EuAl2Sb4 (Pnma)

The starting structure is that of BaIn2Sb4 (Pnma), with Ba replaced by Eu, and In replaced by Al.

VASP relaxed the atoms and the lattice in PBE+U, with PBE PAW potentials (Al, Sb, Eu), a 520 eV cutoff, Gaussian smearing of 0.1 eV, U = 6 eV on Eu f and 3×6×2 k-points along the computed cell's own vectors. The spins are collinear and spin–orbit coupling is left out, so no moment has an orbital part. An atom's moment is the part within a sphere round it, so the atoms' moments needn't add up to the cell's. In a test, a search of spin orders like the one below ended with antiparallel spins for three in four known antiferromagnets, and with parallel ones for seven in eight ferromagnets.

Computing times, on virtual CPUs of a shared Intel Xeon server
Method | k-points | Work | Runs | Total CPU time
PBE+U (VASP) | 3×6×2 | 1 cell of 28 atoms, relaxed | 6 | 20 h
A total includes any relaxation, mostly from another method's geometry, and further runs for band edges, spin states, other properties or references, whose cells and meshes can differ.

The PBE+U formation energy is against the pure elements, each relaxed by the same method, and has no fitted corrections. In a test on known compounds, such values lay typically 0.05 eV per atom from measured enthalpies, and over 0.18 in one case of ten. It doesn't show whether the crystal is stable against other compounds.

The crystal is orthorhombic (Pnma). Its 28-atom cell in extended XYZ format, in Å:
28
Lattice="9.9095 0 0 0 4.3595 0 0 0 19.6795" pbc="T T T"
Al 0.954 1.09 7.184
Al 8.956 3.27 12.496
Al 4.001 3.27 17.024
Al 5.909 1.09 2.656
Al 1.675 1.09 14.402
Al 8.234 3.27 5.278
Al 3.28 3.27 4.562
Al 6.63 1.09 15.117
Sb 0.53 1.09 11.938
Sb 9.379 3.27 7.742
Sb 4.424 3.27 2.098
Sb 5.485 1.09 17.582
Sb 3.332 1.09 8.47
Sb 6.578 3.27 11.209
Sb 1.623 3.27 18.31
Sb 8.287 1.09 1.369
Sb 5.194 1.09 12.709
Sb 4.715 3.27 6.97
Sb 9.67 3.27 2.869
Sb 0.239 1.09 16.81
Sb 1.656 1.09 4.618
Sb 8.254 3.27 15.062
Sb 3.299 3.27 14.458
Sb 6.611 1.09 5.222
Eu 1.92 1.09 1.26
Eu 7.99 3.27 18.42
Eu 3.035 3.27 11.1
Eu 6.874 1.09 8.58

Spin moments in μB, in the same order of atoms:
PBE+U: 0.00 0.00 0.00 0.00 0.00 0.00 0.00 0.00 −0.01 −0.01 −0.01 −0.01 −0.01 −0.01 −0.01 −0.01 −0.01 −0.01 −0.01 −0.01 −0.01 −0.01 −0.01 −0.01 6.75 6.75 6.75 6.75

Net spin moment of the 28-atom cell: PBE+U gives 28.00 μB
Formation energy: PBE+U gives −0.342 eV/atom
Volume: PBE+U gives 30.36 Å³ per atom

In PBE+U the state given has parallel spins, and a gap at the computed k-points. Its spins started with sizes of 7 μB on Eu. The crystal was first relaxed from a start with parallel spins, and two other patterns of signs were then tried at that geometry. The first state is the one given. The nearest other had antiparallel spins that cancel, and lay within 1 meV per atom of Eu of it, above or below. So small a difference leaves the true order open. The relaxation kept the symmetry of the atoms and their starting spins. Any distortions of under 0.02 Å were then averaged out.